Relaxed structures: HfWO5

One point defect at a time was put into HfWO5: Hf vacancy; W-on-Hf antisite; Hf-on-W antisite. The perfect cell has 28 atoms. Its lattice was held, and the atoms relaxed.

A neutral Hf vacancy in HfWO5 (Pmma), 28-atom cell, spin-polarized, relaxed in PBEsol (VASP):
27
Lattice="-3.8216 0 -6.2116 3.8216 0 -6.2116 0 -7.3646 0" pbc="T T T"
O 0 0 -11.76
O 0 -5.183 -10.421
O 0 -2.181 -10.421
Hf 0 0 -9.468
Hf 0 -3.682 -8.983
O 0 -5.87 -8.009
O 0 -1.495 -8.009
O 0 -3.682 -6.775
W 0 -5.491 -6.073
O -1.913 -5.445 -6.111
O 1.913 -5.445 -6.111
O -1.913 -1.92 -6.111
W 0 -1.874 -6.073
O 1.913 -1.92 -6.111
O 0 0 -5.793
O 0 -5.354 -4.263
O 0 -2.011 -4.263
O -1.92 0 -3.701
O 1.92 0 -3.701
Hf 0 0 -3.356
O -1.854 -3.682 -3.038
O 1.854 -3.682 -3.038
O 0 -6.116 -1.692
O 0 -1.249 -1.692
O 0 -3.682 -0.343
W 0 -5.526 -0.005
W 0 -1.839 -0.005

A neutral W-on-Hf antisite in HfWO5 (Pmma), 28-atom cell, spin-polarized, relaxed in PBEsol (VASP):
28
Lattice="-3.8216 0 -6.2116 3.8216 0 -6.2116 0 -7.3646 0" pbc="T T T"
W 0 -5.497 -12.333
W 0 -1.867 -12.333
O 0 0 -11.88
O 0 -5.054 -10.52
O 0 -2.31 -10.52
Hf 0 0 -9.499
Hf 0 -3.682 -8.94
O -2.018 -3.682 -8.785
O 2.018 -3.682 -8.785
O 0 -5.84 -8.089
O 0 -1.525 -8.089
O 0 -3.682 -6.837
W 0 -5.527 -6.181
W 0 -1.837 -6.181
O -1.899 -5.496 -6.127
O 1.899 -5.496 -6.127
O -1.899 -1.868 -6.127
O 1.899 -1.868 -6.127
O 0 0 -5.771
O 0 -4.97 -4.276
O 0 -2.395 -4.276
O -1.889 0 -3.651
O 1.889 0 -3.651
Hf 0 0 -3.154
W 0 -3.682 -2.92
O 0 -5.829 -1.839
O 0 -1.536 -1.839
O 0 -3.682 -0.572

A neutral Hf-on-W antisite in HfWO5 (Pmma), 28-atom cell, relaxed in PBEsol (VASP):
{"group": "C2/m", "cell": {"a": 12.423, "b": 7.643, "c": 7.365, "beta": 90.0}, "sites": [["Hf", "2a", 0, 0, 0], ["Hf", "4i", 0.2276, 0, 0.2376], ["Hf", "4i", 0.2293, 0.5, 0.2351], ["O", "4g", 0, 0.2602, 0], ["O", "4h", 0, 0.251, 0.5], ["O", "4i", 0.0491, 0.5, 0.2517], ["O", "4i", 0.0543, 0, 0.2603], ["O", "4i", 0.1447, 0, 0.5796], ["O", "4i", 0.1451, 0.5, 0.5709], ["O", "4i", 0.1493, 0.5, 0.948], ["O", "4i", 0.1622, 0, 0.965], ["O", "8j", 0.2099, 0.2507, 0.2879], ["W", "2b", 0, 0.5, 0], ["W", "2c", 0, 0, 0.5], ["W", "2d", 0, 0.5, 0.5]]}
